Relaxed structures: AuO2

Biaxial strain was applied to AuO2 in the (001) plane. Positive strain is tensile. The atoms and the rest of the lattice relaxed, so that the only stress is the imposed one.

AuO2 (Cmcm), relaxed in PBE+D3(BJ) (GPAW) (doubtful):
{"group": "Cmcm", "cell": {"a": 3.083, "b": 10.601, "c": 5.006}, "sites": [["Au", "4c", 0, 0.1417, 0.25], ["O", "4c", 0, 0.2346, 0.75], ["O", "4c", 0, 0.481, 0.75]]}

AuO2 (Cmcm), -1.5% biaxial strain in the (001) plane, relaxed in PBE+D3(BJ) (GPAW) (doubtful):
{"group": "Cmcm", "cell": {"a": 3.037, "b": 10.443, "c": 5.062}, "sites": [["Au", "4c", 0, 0.1427, 0.25], ["O", "4c", 0, 0.2302, 0.75], ["O", "4c", 0, 0.4831, 0.75]]}

AuO2 (Cmcm), +1.5% biaxial strain in the (001) plane, relaxed in PBE+D3(BJ) (GPAW) (doubtful):
{"group": "Cmcm", "cell": {"a": 3.129, "b": 10.761, "c": 4.943}, "sites": [["Au", "4c", 0, 0.1406, 0.25], ["O", "4c", 0, 0.2391, 0.75], ["O", "4c", 0, 0.4792, 0.75]]}

AuO2 (Cmcm), +3% biaxial strain in the (001) plane, relaxed in PBE+D3(BJ) (GPAW) (doubtful):
{"group": "Cmcm", "cell": {"a": 3.175, "b": 10.92, "c": 4.867}, "sites": [["Au", "4c", 0, 0.139, 0.25], ["O", "4c", 0, 0.2439, 0.75], ["O", "4c", 0, 0.478, 0.75]]}

AuO2 (Cmcm), +3% biaxial strain in the (001) plane, other dimensions held, relaxed in PBE+D3(BJ) (GPAW) (doubtful):
{"group": "Cmcm", "cell": {"a": 3.175, "b": 10.92, "c": 5.005}, "sites": [["Au", "4c", 0, 0.1401, 0.25], ["O", "4c", 0, 0.2431, 0.75], ["O", "4c", 0, 0.4764, 0.75]]}
